Relaxed structures: MoGeSi

Shear strain was applied to MoGeSi between [100] and [010]. The strain is the decrease of the right angle between them, in hundredths of a radian. Indices refer to the conventional cell of the ordered crystal (Cmcm). On the tetragonal axes of the simpler crystal in which Si and Ge aren't told apart, [010] is of the type <001> and [100] is of the type <110>. Only the atoms relaxed in the strained cells.

MoGeSi (Cmcm), +1.12% shear strain between [100] and [010], relaxed in PBE (GPAW):
{"group": "P2_1/m", "cell": {"a": 4.634, "b": 4.634, "c": 4.64, "beta": 119.4}, "sites": [["Ge", "2e", 0.1732, 0.25, 0.0871], ["Mo", "2e", 0.4915, 0.25, 0.7452], ["Si", "2e", 0.1729, 0.75, 0.5862]]}

MoGeSi (Cmcm), +2.25% shear strain between [100] and [010], relaxed in PBE (GPAW):
{"group": "P2_1/m", "cell": {"a": 4.611, "b": 4.634, "c": 4.641, "beta": 118.91}, "sites": [["Ge", "2e", 0.1732, 0.75, 0.0876], ["Mo", "2e", 0.4914, 0.75, 0.7447], ["Si", "2e", 0.1728, 0.25, 0.5859]]}

MoGeSi (Cmcm), +3.38% shear strain between [100] and [010], relaxed in PBE (GPAW):
{"group": "P2_1/m", "cell": {"a": 4.589, "b": 4.634, "c": 4.641, "beta": 118.42}, "sites": [["Ge", "2e", 0.1732, 0.75, 0.0881], ["Mo", "2e", 0.4912, 0.75, 0.744], ["Si", "2e", 0.1727, 0.25, 0.5855]]}
